TiMnIrNi (Pmmm)

This crystal was derived from VMnIrNi (Pmmm) by replacing V by Ti.

How was it computed?
The geometry is from r2SCAN (our DFT code, 500 eV cutoff) under symmetry constraints. Single-point runs followed with PBEsol+SOC (VASP). Values from PBEsol (our DFT code) follow a separate relaxation.

Computing times, on virtual CPUs of a shared AMD EPYC server
Method | k-points | One run
r2SCAN (our DFT code) | 10×10×10 | 91 s on 1 CPU
PBEsol (our DFT code) | 10×10×10 | 70 s on 1 CPU
PBEsol+SOC (VASP) | 10×10×10 | not given
r2SCAN-L (VASP) | 10×10×10 | not given
r2SCAN+rVV10 (our DFT code) | 10×10×10 | 64 s on 1 CPU
PBEsol+DMFT (w2dynamics) | 14×12×12 | not given
One run is the wall time to compute the 4-atom cell from scratch, at fixed geometry with those k-points, plus any analysis of its bands, orbitals and charges, which differs between methods. DMFT's k-points and times are for primitive cells, which can have fewer atoms, and one run covers its bands and all the iterations of its loop.

r2SCAN tends to overstate a metal's moments. The formation energy's elemental references include antiferromagnetic fcc Mn. The density of states is a broadened average over interpolated bands, and can be 20% or more from the value at the Fermi level itself. Bulk TiMnIrNi was computed with parallel spins. At its relaxed geometry under PBEsol, the lower of two antiparallel starts ends about 20 meV per magnetic atom lower, so the moment, gap and stability given are not the ground state's. That test may not hold for r2SCAN, which finds much larger moments.

Where are the atoms?
Orthorhombic, Pmmm (No. 47), with a = 3.503 Å, b = 3.851 Å, c = 3.998 Å
Ti 1a (0, 0, 0)
Mn 1g (0, 1/2, 1/2)
Ni 1d (1/2, 0, 1/2)
Ir 1f (1/2, 1/2, 0)

What does the calculation predict?
Formation energy (eV/atom): r2SCAN gives −0.582, PBEsol gives −0.445
Spin moment per atom (μB): r2SCAN gives 0.95, PBEsol gives 0.63, PBEsol+SOC gives 0.89
Volume per atom (Å³): r2SCAN gives 13.48, PBEsol gives 12.74
Bulk modulus (GPa): PBEsol gives 175
Density of states at E_F (states/eV per atom): r2SCAN gives 0.46, PBEsol gives 1.03, PBEsol+SOC gives 0.79

It has no band gap in r2SCAN, and the states at the Fermi level are mainly Ti d, Mn d and Ni d. The hybrid HSE06 in our DFT code has no result, as its electronic state failed the program's own checks. The hybrid HSEsol in our DFT code has no result, as its electronic state failed the program's own checks. Dynamical mean-field theory (PBEsol+DMFT in w2dynamics; U = 6 eV and J = 0.76 eV on Mn d; U = 8.5 eV and J = 0.93 eV on Ni d; U = 3.7 eV and J = 0.57 eV on Ti d) describes the paramagnet at 600 K. Such results depend on U and J. The paramagnet is a bad metal, in which d electrons of Mn scatter too strongly to form quasiparticles, so it has no mass enhancement. It has unscreened d moments of up to 3.3 μB.

What is known of its stability?
At 0 K, r2SCAN finds no imaginary vibration at the zone centre.